Relaxed structures: Ti2Pt3S3Se7

Hydrostatic pressure was applied to Ti2Pt3S3Se7. The atoms and the lattice relaxed at each pressure.

Ti2Pt3S3Se7 (P3m1), at 1 GPa, relaxed in r2SCAN+D3(BJ) (VASP):
{"group": "P3m1", "cell": {"a": 3.603, "c": 27.077}, "sites": [["Pt", "1a", 0, 0, 0.6092], ["Pt", "1a", 0, 0, 0.7955], ["Pt", "1a", 0, 0, 0.9964], ["S", "1b", "1/3", "2/3", 0.0413], ["S", "1b", "1/3", "2/3", 0.4585], ["S", "1b", "1/3", "2/3", 0.6536], ["Se", "1b", "1/3", "2/3", 0.2491], ["Se", "1b", "1/3", "2/3", 0.8458], ["Se", "1c", "2/3", "1/3", 0.1392], ["Se", "1c", "2/3", "1/3", 0.3546], ["Se", "1c", "2/3", "1/3", 0.5593], ["Se", "1c", "2/3", "1/3", 0.7454], ["Se", "1c", "2/3", "1/3", 0.9469], ["Ti", "1a", 0, 0, 0.1942], ["Ti", "1a", 0, 0, 0.4108]]}

Ti2Pt3S3Se7 (P3m1), at 1 GPa, relaxed in rev-vdW-DF2 (VASP):
{"group": "P3m1", "cell": {"a": 3.623, "c": 26.55}, "sites": [["Pt", "1a", 0, 0, 0.6103], ["Pt", "1a", 0, 0, 0.7957], ["Pt", "1a", 0, 0, 0.9953], ["S", "1b", "1/3", "2/3", 0.0414], ["S", "1b", "1/3", "2/3", 0.4606], ["S", "1b", "1/3", "2/3", 0.6559], ["Se", "1b", "1/3", "2/3", 0.2498], ["Se", "1b", "1/3", "2/3", 0.8477], ["Se", "1c", "2/3", "1/3", 0.1368], ["Se", "1c", "2/3", "1/3", 0.3539], ["Se", "1c", "2/3", "1/3", 0.5589], ["Se", "1c", "2/3", "1/3", 0.7441], ["Se", "1c", "2/3", "1/3", 0.9443], ["Ti", "1a", 0, 0, 0.1935], ["Ti", "1a", 0, 0, 0.4117]]}

Ti2Pt3S3Se7 (P3m1), at 2 GPa, relaxed in r2SCAN+D3(BJ) (VASP):
{"group": "P3m1", "cell": {"a": 3.597, "c": 26.563}, "sites": [["Pt", "1a", 0, 0, 0.6099], ["Pt", "1a", 0, 0, 0.7957], ["Pt", "1a", 0, 0, 0.9956], ["S", "1b", "1/3", "2/3", 0.0413], ["S", "1b", "1/3", "2/3", 0.4598], ["S", "1b", "1/3", "2/3", 0.6551], ["Se", "1b", "1/3", "2/3", 0.2497], ["Se", "1b", "1/3", "2/3", 0.8469], ["Se", "1c", "2/3", "1/3", 0.1379], ["Se", "1c", "2/3", "1/3", 0.354], ["Se", "1c", "2/3", "1/3", 0.5591], ["Se", "1c", "2/3", "1/3", 0.7447], ["Se", "1c", "2/3", "1/3", 0.9453], ["Ti", "1a", 0, 0, 0.1939], ["Ti", "1a", 0, 0, 0.4111]]}

Ti2Pt3S3Se7 (P3m1), at 2 GPa, relaxed in rev-vdW-DF2 (VASP):
{"group": "P3m1", "cell": {"a": 3.615, "c": 26.125}, "sites": [["Pt", "1a", 0, 0, 0.6106], ["Pt", "1a", 0, 0, 0.7962], ["Pt", "1a", 0, 0, 0.9948], ["S", "1b", "1/3", "2/3", 0.0416], ["S", "1b", "1/3", "2/3", 0.4617], ["S", "1b", "1/3", "2/3", 0.6569], ["Se", "1b", "1/3", "2/3", 0.2503], ["Se", "1b", "1/3", "2/3", 0.8489], ["Se", "1c", "2/3", "1/3", 0.1357], ["Se", "1c", "2/3", "1/3", 0.3533], ["Se", "1c", "2/3", "1/3", 0.5583], ["Se", "1c", "2/3", "1/3", 0.7436], ["Se", "1c", "2/3", "1/3", 0.943], ["Ti", "1a", 0, 0, 0.1932], ["Ti", "1a", 0, 0, 0.4118]]}

Ti2Pt3S3Se7 (P3m1), at 3 GPa, relaxed in r2SCAN+D3(BJ) (VASP):
{"group": "P3m1", "cell": {"a": 3.59, "c": 26.162}, "sites": [["Pt", "1a", 0, 0, 0.6104], ["Pt", "1a", 0, 0, 0.796], ["Pt", "1a", 0, 0, 0.995], ["S", "1b", "1/3", "2/3", 0.0414], ["S", "1b", "1/3", "2/3", 0.4608], ["S", "1b", "1/3", "2/3", 0.6562], ["Se", "1b", "1/3", "2/3", 0.25], ["Se", "1b", "1/3", "2/3", 0.848], ["Se", "1c", "2/3", "1/3", 0.1367], ["Se", "1c", "2/3", "1/3", 0.3535], ["Se", "1c", "2/3", "1/3", 0.5588], ["Se", "1c", "2/3", "1/3", 0.7444], ["Se", "1c", "2/3", "1/3", 0.944], ["Ti", "1a", 0, 0, 0.1935], ["Ti", "1a", 0, 0, 0.4113]]}

Ti2Pt3S3Se7 (P3m1), at 3 GPa, relaxed in rev-vdW-DF2 (VASP):
{"group": "P3m1", "cell": {"a": 3.607, "c": 25.808}, "sites": [["Pt", "1a", 0, 0, 0.6107], ["Pt", "1a", 0, 0, 0.7963], ["Pt", "1a", 0, 0, 0.9946], ["S", "1b", "1/3", "2/3", 0.042], ["S", "1b", "1/3", "2/3", 0.4625], ["S", "1b", "1/3", "2/3", 0.6576], ["Se", "1b", "1/3", "2/3", 0.2508], ["Se", "1b", "1/3", "2/3", 0.8497], ["Se", "1c", "2/3", "1/3", 0.1349], ["Se", "1c", "2/3", "1/3", 0.3528], ["Se", "1c", "2/3", "1/3", 0.5578], ["Se", "1c", "2/3", "1/3", 0.7431], ["Se", "1c", "2/3", "1/3", 0.9421], ["Ti", "1a", 0, 0, 0.1931], ["Ti", "1a", 0, 0, 0.4119]]}

Ti2Pt3S3Se7 (P3m1), at 4 GPa, relaxed in r2SCAN+D3(BJ) (VASP):
{"group": "P3m1", "cell": {"a": 3.584, "c": 25.837}, "sites": [["Pt", "1a", 0, 0, 0.6106], ["Pt", "1a", 0, 0, 0.7963], ["Pt", "1a", 0, 0, 0.9946], ["S", "1b", "1/3", "2/3", 0.0416], ["S", "1b", "1/3", "2/3", 0.4616], ["S", "1b", "1/3", "2/3", 0.657], ["Se", "1b", "1/3", "2/3", 0.2504], ["Se", "1b", "1/3", "2/3", 0.8489], ["Se", "1c", "2/3", "1/3", 0.1358], ["Se", "1c", "2/3", "1/3", 0.3531], ["Se", "1c", "2/3", "1/3", 0.5584], ["Se", "1c", "2/3", "1/3", 0.744], ["Se", "1c", "2/3", "1/3", 0.943], ["Ti", "1a", 0, 0, 0.1933], ["Ti", "1a", 0, 0, 0.4114]]}

Ti2Pt3S3Se7 (P3m1), at 4 GPa, relaxed in rev-vdW-DF2 (VASP):
{"group": "P3m1", "cell": {"a": 3.599, "c": 25.552}, "sites": [["Pt", "1a", 0, 0, 0.6108], ["Pt", "1a", 0, 0, 0.7964], ["Pt", "1a", 0, 0, 0.9944], ["S", "1b", "1/3", "2/3", 0.0424], ["S", "1b", "1/3", "2/3", 0.4631], ["S", "1b", "1/3", "2/3", 0.6581], ["Se", "1b", "1/3", "2/3", 0.2512], ["Se", "1b", "1/3", "2/3", 0.8504], ["Se", "1c", "2/3", "1/3", 0.1343], ["Se", "1c", "2/3", "1/3", 0.3524], ["Se", "1c", "2/3", "1/3", 0.5573], ["Se", "1c", "2/3", "1/3", 0.7427], ["Se", "1c", "2/3", "1/3", 0.9415], ["Ti", "1a", 0, 0, 0.1931], ["Ti", "1a", 0, 0, 0.4119]]}
